Relaxed structures: FeIrNi2

In FeIrNi2, every Ni atom was replaced by Mn, Pd or Pt. Each began in the structure of FeIrNi2, and the atoms and the lattice relaxed within its symmetry.

FeIrPt2 (Fm-3m), held on the lattice of FeIrNi2, spin-polarized, relaxed in PBE (Quantum ESPRESSO):
{"group": "Fm-3m", "cell": {"a": 5.733}, "sites": [["Fe", "4a", 0, 0, 0], ["Ir", "4b", 0, 0, 0.5], ["Pt", "8c", 0.25, 0.25, 0.25]]}
